Relaxed structures: SnZnSi2O6

Films of SnZnSi2O6 with (001) faces were cut to different thicknesses. Each has the bulk's composition, and bare surfaces. Indices refer to the conventional cell of the ordered crystal (C2/c). The in-plane lattice was held at the bulk's, and all atoms relaxed.

SnZnSi2O6 (C2/c), relaxed in r2SCAN (VASP):
{"group": "C2/c", "cell": {"a": 10.832, "b": 9.609, "c": 5.44, "beta": 110.1}, "sites": [["O", "8f", 0.0908, 0.3193, 0.1186], ["O", "8f", 0.144, 0.1938, 0.6666], ["O", "8f", 0.2288, 0.4917, 0.96], ["Si", "8f", 0.229, 0.4054, 0.2201], ["Sn", "4e", 0, 0.1494, 0.25], ["Zn", "4e", 0, 0.2883, 0.75]]}

SnZnSi2O6 (C2/c), relaxed in PBEsol (VASP):
{"group": "C2/c", "cell": {"a": 10.871, "b": 9.627, "c": 5.466, "beta": 110.45}, "sites": [["O", "8f", 0.0903, 0.3188, 0.1168], ["O", "8f", 0.1431, 0.1934, 0.6649], ["O", "8f", 0.2295, 0.4922, 0.9611], ["Si", "8f", 0.2289, 0.4054, 0.2199], ["Sn", "4e", 0, 0.1481, 0.25], ["Zn", "4e", 0, 0.2843, 0.75]]}

The (001) surface of SnZnSi2O6 (C2/c), 5.1 Å film, relaxed in r2SCAN (VASP):
20
Lattice="7.2409 0.01 0 -0.8712 7.1883 0 0 0 17.7269" pbc="T T F"
Sn 0.508 2.319 6.848
O 5.389 5.894 6.825
O 2.498 2.4 7.223
Si -0.592 5.637 7.777
O 0.57 6.845 7.779
O 0.097 4.178 7.962
Zn 4.102 6.451 8.079
Si 3.493 2.323 8.445
O 4.645 3.526 8.417
O 4.16 0.863 8.759
O 0.23 1.67 8.968
Si 0.897 0.21 9.282
O 6.115 6.205 9.31
Zn 6.658 3.28 9.648
O 3.422 5.543 9.765
O 2.949 2.876 9.948
Si 4.11 4.084 9.95
O 1.892 0.133 10.503
Sn 3.882 0.214 10.879
O 5.371 3.837 10.902

The (001) surface of SnZnSi2O6 (C2/c), 5.1 Å film, relaxed in PBEsol (VASP):
20
Lattice="7.2608 0.0012 0 -0.8823 7.207 0 0 0 17.7269" pbc="T T F"
O 5.381 5.91 6.817
Sn 0.517 2.3 6.854
O 2.517 2.403 7.194
Si -0.61 5.654 7.776
O 0.552 6.878 7.774
O 0.092 4.189 7.954
Zn 4.125 6.459 8.102
Si 3.503 2.32 8.436
O 4.663 3.532 8.405
O 4.169 0.848 8.748
O 0.23 1.686 8.979
Si 0.895 0.214 9.291
O 6.115 6.21 9.322
Zn 6.652 3.283 9.625
O 3.424 5.551 9.773
O 2.964 2.862 9.953
Si 4.127 4.087 9.951
O 1.881 0.131 10.533
Sn 3.882 0.234 10.873
O 5.396 3.832 10.91

The (001) surface of SnZnSi2O6 (C2/c), 7.7 Å film, relaxed in r2SCAN (VASP):
30
Lattice="7.2409 0.01 0 -0.8712 7.1883 0 0 0 20.2877" pbc="T T F"
Sn 6.915 1.365 6.674
O 1.23 5.42 6.799
O 1.532 2.143 7.008
O 6.147 6.626 7.385
Zn 2.533 6.364 7.682
Si 0.007 5.499 7.859
O 3.552 1.012 8.286
Si 2.353 2.099 8.369
O 6.725 4.069 8.417
O 3.154 3.429 8.932
O 3.737 6.026 9.17
O 0.752 6.183 9.21
O 1.203 1.574 9.523
Si 3.632 4.611 9.949
Sn 4.764 0.802 10.144
Zn -0.107 3.47 10.144
Si 1.442 0.132 10.338
O 5.093 4.549 10.765
O 2.834 0.407 11.118
O 2.482 4.653 11.078
O -0.544 6.702 11.356
O 0.527 3.136 11.871
Si 5.474 5.754 11.918
O 4.249 6.813 12.002
Si 1.893 3.83 12.428
Zn 2.445 6.442 12.606
O 3.136 2.873 12.903
O 5.617 4.945 13.28
O 1.666 5.034 13.488
Sn 5.061 3.005 13.614

The (001) surface of SnZnSi2O6 (C2/c), 7.7 Å film, relaxed in PBEsol (VASP):
30
Lattice="7.2608 0.0012 0 -0.8823 7.207 0 0 0 20.2877" pbc="T T F"
O 1.24 5.402 6.802
Sn 6.904 1.416 6.868
O 1.561 2.171 6.978
O 6.158 6.621 7.397
Zn 2.521 6.357 7.697
Si 0.005 5.499 7.861
O 3.578 0.99 8.269
Si 2.379 2.094 8.348
O 6.739 4.043 8.419
O 3.202 3.407 8.938
O 3.759 6.029 9.16
O 0.754 6.167 9.231
O 1.195 1.567 9.488
Si 3.64 4.613 9.955
Sn 4.775 0.796 10.144
Zn -0.084 3.51 10.144
Si 1.441 0.133 10.333
O 5.093 4.544 10.799
O 2.831 0.424 11.128
O 2.452 4.665 11.057
O -0.585 6.759 11.349
O 0.497 3.14 11.869
Si 5.472 5.784 11.94
O 4.231 6.839 12.019
Si 1.88 3.84 12.427
Zn 2.425 6.442 12.591
O 3.128 2.877 12.891
O 5.648 4.98 13.31
Sn 5.131 2.985 13.419
O 1.634 5.054 13.485

The (001) surface of SnZnSi2O6 (C2/c), 10.2 Å film, relaxed in r2SCAN (VASP):
40
Lattice="7.2409 0.01 0 -0.8712 7.1883 0 0 0 22.8485" pbc="T T F"
Sn 6.798 1.268 6.536
O 1.151 5.612 6.807
O 1.442 1.795 6.968
O 5.974 6.612 7.439
Si -0.095 5.53 7.824
Zn 2.599 6.069 7.816
O 6.629 4.03 8.114
O 3.53 0.801 8.324
Si 2.266 1.835 8.326
O 2.827 3.317 8.702
O 3.661 5.636 9.374
O 0.529 5.979 9.371
O 1.259 1.416 9.6
Zn 6.695 3.679 9.922
Sn 4.995 0.492 9.992
Si 3.465 4.125 9.958
Si 1.552 0.026 10.425
O 4.835 3.513 10.534
O 3.045 0.187 11.077
O 2.429 4.059 11.212
O -0.336 6.924 11.636
O -0.08 3.608 11.772
O 5.37 0.291 12.315
Si 1.413 3.768 12.424
Zn 3.51 0.125 12.927
Sn 5.21 3.312 12.857
Si 5.869 6.867 12.891
O 1.705 2.379 13.248
O 1.564 5.004 13.478
O 5.673 5.357 13.474
O 0.137 0.477 14.147
Si 0.698 1.959 14.523
O 6.675 3.004 14.525
O 2.705 6.962 14.735
Zn -0.506 4.914 15.032
Si 2.188 5.453 15.025
O 3.36 4.381 15.409
O 1.522 1.999 15.881
O 0.942 5.37 16.042
Sn 3.407 2.536 16.313

The (001) surface of SnZnSi2O6 (C2/c), 10.2 Å film, relaxed in PBEsol (VASP):
40
Lattice="7.2608 0.0012 0 -0.8823 7.207 0 0 0 22.8485" pbc="T T F"
Sn 6.779 1.305 6.674
O 1.168 5.616 6.81
O 1.467 1.764 6.927
O 5.982 6.601 7.455
Si -0.093 5.528 7.821
Zn 2.589 6.046 7.864
O 6.655 3.999 8.101
O 3.562 0.779 8.326
Si 2.28 1.807 8.302
O 2.817 3.308 8.673
O 3.699 5.61 9.38
O 0.526 5.948 9.394
O 1.255 1.389 9.574
Zn 6.703 3.712 9.919
Si 3.482 4.085 9.944
Sn 5.02 0.493 9.993
Si 1.556 0.01 10.425
O 4.843 3.396 10.496
O 3.054 0.166 11.09
O 2.462 4.04 11.221
O -0.376 6.967 11.627
O -0.086 3.634 11.759
O 5.386 0.405 12.353
Si 1.412 3.79 12.423
Zn 3.525 0.089 12.929
Sn 5.209 3.308 12.856
Si 5.864 6.924 12.905
O 1.712 2.411 13.274
O 1.56 5.06 13.454
O 5.647 5.399 13.469
O 0.151 0.493 14.175
Si 0.688 1.993 14.547
O 6.666 3.022 14.523
O 2.691 7.009 14.747
Zn -0.503 4.962 14.984
Si 2.179 5.479 15.028
O 3.364 4.407 15.393
O 1.501 2.036 15.922
O 0.917 5.392 16.039
Sn 3.45 2.496 16.175
